Relaxed structures: Cs2TlTiCl6

One point defect at a time was put into Cs2TlTiCl6: Cl vacancy; Cs vacancy; Tl interstitial. The perfect cell has 30 atoms. Its lattice was held, and the atoms relaxed.

Cs2TlTiCl6 (R-3), spin-polarized, relaxed in r2SCAN:
{"group": "R-3", "cell": {"a": 7.849, "c": 18.301}, "sites": [["Cl", "18f", 0.0426, 0.5642, 0.2422], ["Cs", "6c", 0, 0, 0.2515], ["Ti", "3b", 0, 0, 0.5], ["Tl", "3a", 0, 0, 0]]}

Cs2TlTiCl6 (R-3), spin-polarized, relaxed in r2SCAN+rVV10:
{"group": "R-3", "cell": {"a": 7.781, "c": 18.083}, "sites": [["Cl", "18f", 0.0432, 0.5653, 0.2436], ["Cs", "6c", 0, 0, 0.2492], ["Ti", "3b", 0, 0, 0.5], ["Tl", "3a", 0, 0, 0]]}

A neutral Cl vacancy in Cs2TlTiCl6 (R-3), 30-atom cell, spin-polarized, relaxed in r2SCAN:
29
Lattice="3.9243 -6.7971 0 3.9243 6.7971 0 0 0 18.3013" pbc="T T T"
Cs 4.05 2.228 1.445
Cl 4.361 -4.298 1.647
Cl 2.191 -1.564 1.612
Cl 5.634 -1.087 1.675
Ti 4.015 -2.36 3.048
Cs 4.001 6.6 4.268
Cl 2.316 -3.648 4.378
Cl 5.877 -3.174 4.503
Cl 3.71 -0.388 4.48
Tl 3.93 2.111 6.236
Cs 3.682 -2.463 7.36
Cl 1.162 1.12 7.379
Cl 3.862 4.693 7.881
Cl 5.329 -0.031 9.13
Ti 7.724 0.045 9.083
Cl 3.648 -4.559 10.315
Cl 1.331 -0.777 10.788
Cs 3.938 2.61 10.861
Tl 3.997 -2.047 11.95
Cl 4.338 0.493 13.688
Cl 1.82 -3.091 13.812
Cl 2.174 3.296 13.777
Cs 4.052 -6.508 13.926
Ti 4.058 2.419 15.16
Cl 2.449 1.128 16.523
Cl 5.893 1.596 16.578
Cl 3.76 4.333 16.6
Cs 4.039 -2.186 16.759
Tl 0.115 0.033 18.255

A neutral Cl vacancy in Cs2TlTiCl6 (R-3), 30-atom cell, spin-polarized, relaxed in PBEsol:
29
Lattice="3.8802 -6.7206 0 3.8802 6.7206 0 0 0 17.9199" pbc="T T T"
Cs 3.994 2.212 1.369
Cl 4.369 -4.227 1.58
Cl 2.119 -1.603 1.55
Cl 5.508 -1.002 1.635
Ti 3.953 -2.314 2.975
Cs 3.963 6.54 4.129
Cl 2.325 -3.653 4.267
Cl 5.817 -3.045 4.422
Cl 3.59 -0.373 4.398
Tl 3.873 2.147 6.048
Cs 3.663 -2.44 7.165
Cl 1.134 1.086 7.189
Cl 3.928 4.647 7.748
Cl 5.321 -0.078 8.942
Ti 7.665 0.073 8.908
Cl 3.608 -4.503 10.063
Cl 1.294 -0.755 10.603
Cs 3.982 2.599 10.653
Tl 3.935 -2.048 11.775
Cl 4.381 0.493 13.363
Cl 2.12 3.171 13.466
Cl 1.741 -2.988 13.567
Cs 3.996 -6.458 13.698
Ti 3.998 2.373 14.851
Cl 2.458 1.016 16.165
Cl 5.836 1.631 16.259
Cl 3.603 4.246 16.3
Cs 3.974 -2.192 16.466
Tl 0.106 0.028 17.873

A neutral Cl vacancy in Cs2TlTiCl6 (R-3), 30-atom cell, spin-polarized, relaxed in r2SCAN+rVV10:
29
Lattice="3.8903 -6.7382 0 3.8903 6.7382 0 0 0 18.0831" pbc="T T T"
Cs 4.026 2.198 1.449
Cl 4.337 -4.268 1.616
Cl 2.197 -1.545 1.602
Cl 5.614 -1.082 1.672
Ti 4.005 -2.355 3.036
Cl 2.293 -3.637 4.334
Cs 3.976 6.524 4.261
Cl 5.832 -3.193 4.473
Cl 3.69 -0.388 4.461
Tl 3.967 2.021 6.249
Cs 3.59 -2.46 7.317
Cl 1.195 1.147 7.327
Cl 3.734 4.676 7.708
Cl 5.208 0.039 8.939
Ti 7.62 0.041 8.961
Cl 3.589 -4.556 10.276
Cl 1.321 -0.83 10.627
Cs 3.821 2.6 10.701
Tl 4 -1.987 11.739
Cl 4.272 0.496 13.494
Cl 1.834 -3.056 13.618
Cl 2.15 3.326 13.619
Cs 4.018 -6.427 13.718
Ti 4.036 2.414 14.965
Cl 2.427 1.134 16.326
Cl 5.856 1.561 16.372
Cl 3.771 4.303 16.418
Cs 4.018 -2.158 16.541
Tl 0.131 0.036 18.042

A neutral Cs vacancy in Cs2TlTiCl6 (R-3), 30-atom cell, spin-polarized, relaxed in r2SCAN:
29
Lattice="3.9243 -6.7971 0 3.9243 6.7971 0 0 0 18.3013" pbc="T T T"
Tl 0 0 0.216
Cs 3.924 2.266 1.527
Cl 4.394 -4.128 1.57
Cl 2.077 -1.741 1.57
Cl 5.302 -0.928 1.57
Ti 3.924 -2.266 3.019
Cl 2.52 -3.646 4.338
Cl 5.822 -2.791 4.338
Cl 3.431 -0.36 4.338
Tl 3.924 2.266 5.912
Cs 3.924 -2.266 7.435
Cl 6.014 0.785 7.846
Cl 1.597 1.197 7.846
Cl 4.162 4.816 7.846
Ti 0 0 9.135
Cl 3.671 -4.867 10.577
Cl 6.303 -1.184 10.577
Cl 1.798 -0.746 10.577
Cs 3.924 2.266 10.738
Tl 3.924 -2.266 12.221
Cs 0 0 13.831
Cl 4.208 0.285 13.893
Cl 2.067 3.01 13.893
Cl 5.498 3.502 13.893
Ti 3.924 2.266 15.304
Cl 2.337 1.027 16.658
Cl 5.791 1.511 16.658
Cl 3.645 4.26 16.658
Cs 3.924 -2.266 16.765

A neutral Cs vacancy in Cs2TlTiCl6 (R-3), 30-atom cell, spin-polarized, relaxed in PBEsol:
29
Lattice="3.8802 -6.7206 0 3.8802 6.7206 0 0 0 17.9199" pbc="T T T"
Tl 0 0 0.226
Cl 4.374 -4.077 1.49
Cl 2.042 -1.75 1.49
Cl 5.224 -0.894 1.49
Cs 3.88 2.24 1.546
Ti 3.88 -2.24 2.947
Cl 2.496 -3.625 4.243
Cl 5.772 -2.746 4.243
Cl 3.373 -0.349 4.243
Tl 3.88 2.24 5.838
Cs 3.88 -2.24 7.242
Cl 5.894 0.706 7.689
Cl 1.544 1.263 7.689
Cl 4.202 4.752 7.689
Ti 0 0 8.963
Cl 3.539 -4.816 10.409
Cl 6.281 -1.248 10.409
Cl 1.82 -0.657 10.409
Cs 3.88 2.24 10.463
Tl 3.88 -2.24 11.939
Cs 0 0 13.488
Cl 4.226 0.309 13.595
Cl 2.035 2.906 13.595
Cl 5.38 3.505 13.595
Ti 3.88 2.24 14.985
Cl 2.361 0.979 16.327
Cl 5.732 1.556 16.327
Cl 3.547 4.186 16.327
Cs 3.88 -2.24 16.42

A neutral Cs vacancy in Cs2TlTiCl6 (R-3), 30-atom cell, spin-polarized, relaxed in r2SCAN+rVV10:
29
Lattice="3.8903 -6.7382 0 3.8903 6.7382 0 0 0 18.0831" pbc="T T T"
Tl 0 0 0.242
Cl 4.397 -4.085 1.548
Cl 2.044 -1.765 1.548
Cl 5.23 -0.888 1.548
Cs 3.89 2.246 1.522
Ti 3.89 -2.246 3.004
Cl 2.557 -3.69 4.31
Cl 5.807 -2.679 4.31
Cl 3.307 -0.37 4.31
Tl 3.89 2.246 5.82
Cs 3.89 -2.246 7.408
Cl 5.95 0.798 7.716
Cl 1.606 1.187 7.716
Cl 4.115 4.754 7.716
Ti 0 0 8.996
Cl 3.649 -4.811 10.44
Cl 6.232 -1.172 10.44
Cl 1.79 -0.755 10.44
Cs 3.89 2.246 10.588
Tl 3.89 -2.246 12.067
Cs 0 0 13.664
Cl 4.173 0.274 13.723
Cl 2.041 2.987 13.723
Cl 5.457 3.477 13.723
Ti 3.89 2.246 15.133
Cs 3.89 -2.246 16.547
Cl 2.304 1.009 16.48
Cl 5.754 1.491 16.48
Cl 3.612 4.238 16.48

A neutral Tl interstitial in Cs2TlTiCl6 (R-3), 30-atom cell, spin-polarized, relaxed in r2SCAN:
31
Lattice="3.9243 -6.7971 0 3.9243 6.7971 0 0 0 18.3013" pbc="T T T"
Tl 7.779 0.11 0.099
Cl 4.402 -3.922 1.178
Cs 3.896 2.336 1.341
Cl 2.094 -1.361 1.662
Cl 5.513 -0.74 1.942
Ti 3.955 -2.331 2.928
Cl 2.341 -3.982 3.878
Cl 5.87 -3.372 4.202
Cs 3.992 6.342 4.487
Cl 3.549 -0.718 4.779
Tl 4.07 2.062 5.96
Cs 3.729 -3.442 6.801
Cl 6.242 0.34 7.49
Cl 1.991 1.231 7.992
Cl 4.712 4.765 8.248
Tl 3.773 -0.89 9.102
Ti 0.111 0.129 9.307
Cl 3.448 -4.397 10.149
Cl 6.307 -0.851 10.872
Cs 3.892 2.733 10.991
Cl 1.782 -0.128 11.148
Tl 3.85 -2.222 12.333
Cl 4.227 0.463 13.901
Cl 1.965 3.116 13.943
Cl 5.427 3.735 13.979
Cs 7.75 0.164 14.055
Ti 3.856 2.378 15.329
Cs 3.833 -2.056 16.697
Cl 2.292 1.067 16.665
Cl 5.745 1.67 16.697
Cl 3.496 4.332 16.71

A neutral Tl interstitial in Cs2TlTiCl6 (R-3), 30-atom cell, spin-polarized, relaxed in PBEsol:
31
Lattice="3.8802 -6.7206 0 3.8802 6.7206 0 0 0 17.9199" pbc="T T T"
Tl 7.677 0.122 0.101
Cl 4.395 -3.861 1.129
Cs 3.86 2.345 1.272
Cl 2.055 -1.381 1.635
Cl 5.409 -0.695 1.921
Ti 3.903 -2.314 2.869
Cl 2.334 -3.989 3.776
Cl 5.799 -3.308 4.128
Cs 3.924 6.24 4.384
Cl 3.449 -0.75 4.726
Tl 4.02 1.96 5.779
Cs 3.661 -3.439 6.66
Cl 6.176 0.318 7.348
Cl 1.975 1.241 7.87
Cl 4.683 4.757 8.097
Tl 3.744 -0.887 8.918
Ti 0.13 0.143 9.124
Cl 3.393 -4.374 9.942
Cl 6.274 -0.855 10.629
Cs 3.85 2.701 10.78
Cl 1.762 -0.095 10.926
Tl 3.808 -2.167 12.094
Cl 4.234 0.457 13.578
Cl 1.923 3.032 13.621
Cl 5.34 3.738 13.666
Cs 7.665 0.16 13.79
Ti 3.814 2.363 15.004
Cs 3.794 -2.029 16.33
Cl 2.296 1.032 16.326
Cl 5.714 1.714 16.351
Cl 3.411 4.312 16.364

A neutral Tl interstitial in Cs2TlTiCl6 (R-3), 30-atom cell, spin-polarized, relaxed in r2SCAN+rVV10:
31
Lattice="3.8903 -6.7382 0 3.8903 6.7382 0 0 0 18.0831" pbc="T T T"
Tl 7.707 0.115 0.106
Cl 4.382 -3.871 1.145
Cs 3.865 2.321 1.33
Cl 2.081 -1.334 1.635
Cl 5.476 -0.708 1.928
Ti 3.931 -2.299 2.901
Cl 2.327 -3.961 3.821
Cl 5.844 -3.346 4.154
Cs 3.987 6.308 4.441
Cl 3.535 -0.691 4.748
Tl 4.06 2.104 5.927
Cs 3.709 -3.419 6.717
Cl 6.173 0.304 7.384
Cl 1.978 1.206 7.888
Cl 4.669 4.689 8.127
Tl 3.748 -0.904 9
Ti 0.106 0.11 9.192
Cl 3.391 -4.367 10.02
Cl 6.254 -0.863 10.766
Cs 3.846 2.685 10.848
Cl 1.758 -0.122 11.035
Tl 3.802 -2.214 12.168
Cl 4.188 0.444 13.721
Cl 1.923 3.082 13.769
Cl 5.366 3.72 13.799
Cs 7.668 0.162 13.903
Ti 3.814 2.359 15.144
Cs 3.796 -2.031 16.472
Cl 2.263 1.05 16.479
Cl 5.705 1.667 16.502
Cl 3.448 4.31 16.521
